Orthorhombic AgSnBi from first principles

This crystal was built from AuSnBi (Fddd) by replacing Au by Ag.

The geometry is from PBEsol (VASP, 500 eV cutoff) under symmetry constraints. Values from the machine-learned potential PET-OMat-S follow a separate relaxation.

Computing times, on virtual CPUs of a shared Intel Xeon server
Method | k-points | One run
PBEsol (VASP) | 6×6×6 | 2 min on 6 CPUs
PET-OMat-S | n/a | under 1 s on 1 CPU
One run is the wall time to compute the 12-atom cell from scratch, at fixed geometry with those k-points, plus any analysis of its bands, orbitals and charges, which differs between methods.

The density of states is a broadened average over interpolated bands, and can be 20% or more from the value at the Fermi level itself.

The crystal is orthorhombic (Fddd). Its primitive cell in extended XYZ format, in Å:
12
Lattice="2.7199 -4.9674 0 5.663 -0.0566 0 -1.4715 -2.4554 10.4792" pbc="T T T"
Sn 1.36 -2.484 3.589
Sn 2.72 -4.967 1.65
Sn 1.36 -2.484 6.89
Sn 4.191 -2.512 8.829
Ag 5.551 -4.996 2.726
Ag 4.191 -2.512 2.513
Ag 5.551 -4.996 7.753
Ag 2.72 -4.967 7.966
Bi 7.015 -5.873 5.24
Bi 2.728 -1.635 0
Bi 4.088 -4.119 5.24
Bi 5.655 -3.389 0

At 0 K, PET-OMat-S finds a vibration that is very soft or unstable. In PBEsol it is unstable against its elements.

Property | PBEsol | PET-OMat-S
Formation energy (eV/atom) | 0.021 | 0.053
Volume per atom (Å³) | 24.43 | 26.01
Density of states within 0.4 eV of E_F (states/eV per atom) | 0.41 | n/a

It has no band gap in PBEsol.